Relaxed structures: GaAlP2

In GaAlP2, one Al atom in 16 (site 3 of 4) was replaced by B, In or Pb. All runs used one cell of 64 atoms, in which the atoms and the lattice relaxed.

GaAlP2 (P3m1), relaxed in r2SCAN+rVV10:
{"group": "P3m1", "cell": {"a": 3.847, "c": 25.331}, "sites": [["Al", "1b", "1/3", "2/3", 0.3751], ["Al", "1c", "2/3", "1/3", 0.2496], ["Al", "1c", "2/3", "1/3", 0.5003], ["Al", "1c", "2/3", "1/3", 0.9995], ["Ga", "1b", "1/3", "2/3", 0.1249], ["Ga", "1b", "1/3", "2/3", 0.6256], ["Ga", "1b", "1/3", "2/3", 0.8748], ["Ga", "1c", "2/3", "1/3", 0.7501], ["P", "1b", "1/3", "2/3", 0.2182], ["P", "1b", "1/3", "2/3", 0.4688], ["P", "1b", "1/3", "2/3", 0.7189], ["P", "1b", "1/3", "2/3", 0.9682], ["P", "1c", "2/3", "1/3", 0.0932], ["P", "1c", "2/3", "1/3", 0.3434], ["P", "1c", "2/3", "1/3", 0.5941], ["P", "1c", "2/3", "1/3", 0.8434]]}

B substituting for Al (site 3 of 4) in GaAlP2 (P3m1), 1 in 16, relaxed in r2SCAN:
{"group": "P3m1", "cell": {"a": 7.673, "c": 25.252}, "sites": [["Al", "1a", 0, 0, 0.0002], ["Al", "1a", 0, 0, 0.5005], ["Al", "1b", "1/3", "2/3", 0.6256], ["Al", "3d", 0.0018, 0.5009, 0.7503], ["Al", "3d", 0.3278, 0.1639, 0.6285], ["Al", "3d", 0.5006, 0.0013, 0.5019], ["Al", "3d", 0.5008, 0.0015, 0.9982], ["B", "1a", 0, 0, 0.75], ["Ga", "1a", 0, 0, 0.2499], ["Ga", "1b", "1/3", "2/3", 0.1237], ["Ga", "1b", "1/3", "2/3", 0.376], ["Ga", "1b", "1/3", "2/3", 0.8747], ["Ga", "3d", 0.0005, 0.5002, 0.2499], ["Ga", "3d", 0.3267, 0.1634, 0.8715], ["Ga", "3d", 0.3336, 0.1668, 0.1245], ["Ga", "3d", 0.3339, 0.1669, 0.3752], ["P", "1a", 0, 0, 0.1561], ["P", "1a", 0, 0, 0.4067], ["P", "1a", 0, 0, 0.668], ["P", "1a", 0, 0, 0.9066], ["P", "1b", "1/3", "2/3", 0.0296], ["P", "1b", "1/3", "2/3", 0.2821], ["P", "1b", "1/3", "2/3", 0.5322], ["P", "1b", "1/3", "2/3", 0.7817], ["P", "3d", 0.0006, 0.5003, 0.657], ["P", "3d", 0.0006, 0.5003, 0.1561], ["P", "3d", 0.3004, 0.1502, 0.7773], ["P", "3d", 0.3305, 0.1652, 0.5341], ["P", "3d", 0.3334, 0.1667, 0.2815], ["P", "3d", 0.3343, 0.1671, 0.0308], ["P", "3d", 0.5004, 0.0009, 0.4076], ["P", "3d", 0.5017, 0.0033, 0.9038]]}

B substituting for Al (site 3 of 4) in GaAlP2 (P3m1), 1 in 16, relaxed in PBEsol:
{"group": "P3m1", "cell": {"a": 7.657, "c": 25.177}, "sites": [["Al", "1a", 0, 0, 0.0005], ["Al", "1a", 0, 0, 0.5001], ["Al", "1b", "1/3", "2/3", 0.6258], ["Al", "3d", 0.0016, 0.5008, 0.7506], ["Al", "3d", 0.3265, 0.1633, 0.6287], ["Al", "3d", 0.5007, 0.0014, 0.998], ["Al", "3d", 0.5008, 0.0016, 0.502], ["B", "1a", 0, 0, 0.7503], ["Ga", "1a", 0, 0, 0.2498], ["Ga", "1b", "1/3", "2/3", 0.1235], ["Ga", "1b", "1/3", "2/3", 0.3761], ["Ga", "1b", "1/3", "2/3", 0.875], ["Ga", "3d", 0.0008, 0.5004, 0.2499], ["Ga", "3d", 0.3263, 0.1631, 0.8713], ["Ga", "3d", 0.3341, 0.167, 0.1247], ["Ga", "3d", 0.3341, 0.1671, 0.375], ["P", "1a", 0, 0, 0.156], ["P", "1a", 0, 0, 0.4062], ["P", "1a", 0, 0, 0.6689], ["P", "1a", 0, 0, 0.9068], ["P", "1b", "1/3", "2/3", 0.0294], ["P", "1b", "1/3", "2/3", 0.2821], ["P", "1b", "1/3", "2/3", 0.5321], ["P", "1b", "1/3", "2/3", 0.7819], ["P", "3d", 0.0002, 0.5001, 0.6571], ["P", "3d", 0.001, 0.5005, 0.1561], ["P", "3d", 0.298, 0.149, 0.7771], ["P", "3d", 0.3298, 0.1649, 0.5342], ["P", "3d", 0.3336, 0.1668, 0.2813], ["P", "3d", 0.3346, 0.1673, 0.0309], ["P", "3d", 0.5005, 0.001, 0.4075], ["P", "3d", 0.502, 0.004, 0.9035]]}

In substituting for Al (site 3 of 4) in GaAlP2 (P3m1), 1 in 16, relaxed in r2SCAN:
{"group": "P3m1", "cell": {"a": 7.729, "c": 25.444}, "sites": [["Al", "1a", 0, 0, 0.0008], ["Al", "1a", 0, 0, 0.4994], ["Al", "1b", "1/3", "2/3", 0.6246], ["Al", "3d", 0.0005, 0.5003, 0.0016], ["Al", "3d", 0.0005, 0.5003, 0.4987], ["Al", "3d", 0.3366, 0.1683, 0.6233], ["Al", "3d", 0.5001, 0.0002, 0.7506], ["Ga", "1a", 0, 0, 0.2499], ["Ga", "1b", "1/3", "2/3", 0.1259], ["Ga", "1b", "1/3", "2/3", 0.3737], ["Ga", "1b", "1/3", "2/3", 0.8757], ["Ga", "3d", 0.333, 0.1665, 0.3741], ["Ga", "3d", 0.3332, 0.1666, 0.1255], ["Ga", "3d", 0.3355, 0.1678, 0.8768], ["Ga", "3d", 0.5001, 0.0003, 0.2499], ["In", "1a", 0, 0, 0.7494], ["P", "1a", 0, 0, 0.1567], ["P", "1a", 0, 0, 0.4057], ["P", "1a", 0, 0, 0.6503], ["P", "1a", 0, 0, 0.907], ["P", "1b", "1/3", "2/3", 0.0327], ["P", "1b", "1/3", "2/3", 0.2807], ["P", "1b", "1/3", "2/3", 0.5308], ["P", "1b", "1/3", "2/3", 0.7821], ["P", "3d", 0.0003, 0.5001, 0.4052], ["P", "3d", 0.0012, 0.5006, 0.9082], ["P", "3d", 0.3329, 0.1665, 0.0322], ["P", "3d", 0.3332, 0.1666, 0.281], ["P", "3d", 0.3347, 0.1674, 0.5299], ["P", "3d", 0.3484, 0.1742, 0.7841], ["P", "3d", 0.5001, 0.0002, 0.6565], ["P", "3d", 0.5001, 0.0002, 0.1567]]}

In substituting for Al (site 3 of 4) in GaAlP2 (P3m1), 1 in 16, relaxed in PBEsol:
{"group": "P3m1", "cell": {"a": 7.713, "c": 25.376}, "sites": [["Al", "1a", 0, 0, 0.0006], ["Al", "1a", 0, 0, 0.4997], ["Al", "1b", "1/3", "2/3", 0.6247], ["Al", "3d", 0.0006, 0.5003, 0.4987], ["Al", "3d", 0.0007, 0.5003, 0.0014], ["Al", "3d", 0.3367, 0.1684, 0.6235], ["Al", "3d", 0.5001, 0.0002, 0.7505], ["Ga", "1a", 0, 0, 0.25], ["Ga", "1b", "1/3", "2/3", 0.126], ["Ga", "1b", "1/3", "2/3", 0.3738], ["Ga", "1b", "1/3", "2/3", 0.8755], ["Ga", "3d", 0.3329, 0.1665, 0.3743], ["Ga", "3d", 0.3332, 0.1666, 0.1256], ["Ga", "3d", 0.3353, 0.1677, 0.8767], ["Ga", "3d", 0.5001, 0.0003, 0.25], ["In", "1a", 0, 0, 0.7492], ["P", "1a", 0, 0, 0.1567], ["P", "1a", 0, 0, 0.4059], ["P", "1a", 0, 0, 0.6503], ["P", "1a", 0, 0, 0.9067], ["P", "1b", "1/3", "2/3", 0.0328], ["P", "1b", "1/3", "2/3", 0.2807], ["P", "1b", "1/3", "2/3", 0.5308], ["P", "1b", "1/3", "2/3", 0.7819], ["P", "3d", 0.0005, 0.5002, 0.4052], ["P", "3d", 0.0013, 0.5007, 0.9079], ["P", "3d", 0.333, 0.1665, 0.0323], ["P", "3d", 0.3332, 0.1666, 0.281], ["P", "3d", 0.3351, 0.1675, 0.53], ["P", "3d", 0.348, 0.174, 0.784], ["P", "3d", 0.5, 0, 0.6565], ["P", "3d", 0.5001, 0.0003, 0.1568]]}

Pb substituting for Al (site 3 of 4) in GaAlP2 (P3m1), 1 in 16, spin-polarized, relaxed in r2SCAN:
{"group": "P3m1", "cell": {"a": 7.743, "c": 25.501}, "sites": [["Al", "1a", 0, 0, 0.0008], ["Al", "1a", 0, 0, 0.4997], ["Al", "1b", "1/3", "2/3", 0.6241], ["Al", "3d", 0.0008, 0.5004, 0.7502], ["Al", "3d", 0.0008, 0.5004, 0.4978], ["Al", "3d", 0.0011, 0.5005, 0.0024], ["Al", "3d", 0.3387, 0.1694, 0.6221], ["Ga", "1a", 0, 0, 0.2499], ["Ga", "1b", "1/3", "2/3", 0.1265], ["Ga", "1b", "1/3", "2/3", 0.3732], ["Ga", "1b", "1/3", "2/3", 0.8761], ["Ga", "3d", 0.3326, 0.1663, 0.374], ["Ga", "3d", 0.3329, 0.1665, 0.1257], ["Ga", "3d", 0.3381, 0.1691, 0.8782], ["Ga", "3d", 0.5003, 0.0005, 0.2499], ["P", "1a", 0, 0, 0.1569], ["P", "1a", 0, 0, 0.4059], ["P", "1a", 0, 0, 0.6445], ["P", "1a", 0, 0, 0.9068], ["P", "1b", "1/3", "2/3", 0.0336], ["P", "1b", "1/3", "2/3", 0.2804], ["P", "1b", "1/3", "2/3", 0.5304], ["P", "1b", "1/3", "2/3", 0.7821], ["P", "3d", 0.0008, 0.5004, 0.4047], ["P", "3d", 0.0026, 0.5013, 0.9092], ["P", "3d", 0.3326, 0.1663, 0.0325], ["P", "3d", 0.3331, 0.1665, 0.2809], ["P", "3d", 0.3365, 0.1682, 0.5289], ["P", "3d", 0.3643, 0.1822, 0.7862], ["P", "3d", 0.5001, 0.0002, 0.6562], ["P", "3d", 0.5003, 0.0006, 0.1569], ["Pb", "1a", 0, 0, 0.7495]]}

Pb substituting for Al (site 3 of 4) in GaAlP2 (P3m1), 1 in 16, spin-polarized, relaxed in PBEsol:
{"group": "P3m1", "cell": {"a": 7.727, "c": 25.42}, "sites": [["Al", "1a", 0, 0, 0.0006], ["Al", "1a", 0, 0, 0.4999], ["Al", "1b", "1/3", "2/3", 0.6239], ["Al", "3d", 0.0008, 0.5004, 0.4977], ["Al", "3d", 0.0011, 0.5006, 0.0025], ["Al", "3d", 0.0018, 0.5009, 0.75], ["Al", "3d", 0.3387, 0.1694, 0.6222], ["Ga", "1a", 0, 0, 0.2499], ["Ga", "1b", "1/3", "2/3", 0.1266], ["Ga", "1b", "1/3", "2/3", 0.3731], ["Ga", "1b", "1/3", "2/3", 0.8762], ["Ga", "3d", 0.3324, 0.1662, 0.374], ["Ga", "3d", 0.3329, 0.1664, 0.1258], ["Ga", "3d", 0.3382, 0.1691, 0.8783], ["Ga", "3d", 0.5003, 0.0006, 0.2499], ["P", "1a", 0, 0, 0.1568], ["P", "1a", 0, 0, 0.4059], ["P", "1a", 0, 0, 0.6454], ["P", "1a", 0, 0, 0.9065], ["P", "1b", "1/3", "2/3", 0.0337], ["P", "1b", "1/3", "2/3", 0.2802], ["P", "1b", "1/3", "2/3", 0.5302], ["P", "1b", "1/3", "2/3", 0.7823], ["P", "3d", 0.0001, 0.5001, 0.6561], ["P", "3d", 0.0007, 0.5004, 0.4045], ["P", "3d", 0.0027, 0.5014, 0.9091], ["P", "3d", 0.3324, 0.1662, 0.0326], ["P", "3d", 0.333, 0.1665, 0.2809], ["P", "3d", 0.3365, 0.1682, 0.529], ["P", "3d", 0.3654, 0.1827, 0.7861], ["P", "3d", 0.5003, 0.0007, 0.1568], ["Pb", "1a", 0, 0, 0.7502]]}

Pb substituting for Al (site 3 of 4) in GaAlP2 (P3m1), 1 in 16, spin-polarized, relaxed in r2SCAN+rVV10:
{"group": "P3m1", "cell": {"a": 7.723, "c": 25.447}, "sites": [["Al", "1a", 0, 0, 0.0008], ["Al", "1a", 0, 0, 0.4997], ["Al", "1b", "1/3", "2/3", 0.6241], ["Al", "3d", 0.0008, 0.5004, 0.4977], ["Al", "3d", 0.001, 0.5005, 0.7502], ["Al", "3d", 0.0011, 0.5006, 0.0025], ["Al", "3d", 0.3389, 0.1694, 0.6221], ["Ga", "1a", 0, 0, 0.2499], ["Ga", "1b", "1/3", "2/3", 0.1266], ["Ga", "1b", "1/3", "2/3", 0.373], ["Ga", "1b", "1/3", "2/3", 0.8762], ["Ga", "3d", 0.3325, 0.1663, 0.3738], ["Ga", "3d", 0.3329, 0.1665, 0.1258], ["Ga", "3d", 0.3381, 0.169, 0.8783], ["Ga", "3d", 0.5003, 0.0005, 0.2499], ["P", "1a", 0, 0, 0.1569], ["P", "1a", 0, 0, 0.4058], ["P", "1a", 0, 0, 0.6446], ["P", "1a", 0, 0, 0.9068], ["P", "1b", "1/3", "2/3", 0.0337], ["P", "1b", "1/3", "2/3", 0.2803], ["P", "1b", "1/3", "2/3", 0.5303], ["P", "1b", "1/3", "2/3", 0.7823], ["P", "3d", 0.0008, 0.5004, 0.4045], ["P", "3d", 0.0027, 0.5013, 0.9092], ["P", "3d", 0.3326, 0.1663, 0.0326], ["P", "3d", 0.3331, 0.1665, 0.2809], ["P", "3d", 0.3365, 0.1683, 0.5289], ["P", "3d", 0.3642, 0.1821, 0.7863], ["P", "3d", 0.5001, 0.0001, 0.6563], ["P", "3d", 0.5003, 0.0006, 0.1569], ["Pb", "1a", 0, 0, 0.7495]]}
